Crystal record: In2Ga3BAs6 (Pmm2)

The starting structure is that of InAs (F-43m), with 1/2 of the In replaced by Ga and 1/6 of the In replaced by B in one ordered arrangement.

How was it computed?
The DFT code relaxed the cell in r2SCAN, with the DFT code's soft PAW datasets, plane waves to 500 eV, Gaussian smearing of 0.1 eV. That geometry also served for the hybrid HSE06.

Computing times, on virtual CPUs of a shared AMD EPYC server
Method | k-points | One run
r2SCAN | 7×7×2 | 3.3 min on 1 CPU
HISS | 4×4×1 | 1.9 min on 2 CPUs
HSE06 | 7×7×2 | 4.4 min on 8 CPUs
One run is the wall time to compute the 12-atom cell from scratch, at fixed geometry with those k-points, plus any analysis of its bands, orbitals and charges, which differs between methods.

For the thermal conductivity, force constants were fitted to randomly displaced supercells, with k-meshes of their own, for the phonons' Boltzmann equation with three-phonon, four-phonon and isotope scattering. The crystal is perfect, ordered and at its 0 K volume, and conduction and scattering by electrons are left out. With r2SCAN or PBEsol, half of about 90 measured crystals came within a fifth and nine in ten within a factor of 2, not counting the softest and most anharmonic, for which no value is given. Where a gap was too narrow for Born charges, long-range dipole forces are left out, which in tests changed a value by up to about 10%. A random alloy can conduct several times less than an ordered one, and tens of times less if its masses differ widely. A learned potential lacks long-range dipole forces, and is typically 10 to 25% from DFT.

Where are the atoms?
The crystal is orthorhombic (Pmm2). Its primitive cell in extended XYZ format, in Å:
12
Lattice="3.9776 0 0 0 3.9779 0 0 0 17.3608" pbc="T T T"
B 1.989 0 7.309
Ga 0 1.989 4.775
Ga 0 1.989 9.841
Ga 1.989 0 12.689
As 0 0 0.054
As 1.989 1.989 3.369
As 0 0 6.21
As 1.989 1.989 8.408
As 0 0 11.261
As 1.989 1.989 14.1
In 1.989 0 1.703
In 0 1.989 15.765

What is known of its stability?
At 0 K, r2SCAN finds no imaginary vibration at the zone centre.

What does the calculation predict?
Band gap (eV): r2SCAN gives 0.34, HSE06 gives 0.72
Formation energy (eV/atom): r2SCAN gives −0.234
Volume per atom (Å³): r2SCAN gives 22.89
Mean lattice thermal conductivity at 300 K (W/(m K)): r2SCAN gives 10.3

In r2SCAN the valence edge is mainly As p. PBEsol in a DFT program disagrees on the band gap, giving 0.00 eV. The hybrid HISS in a DFT program disagrees on the band gap, giving 1.04 eV. The tight-binding model GFN1-xTB has no result, as it failed a test of convergence.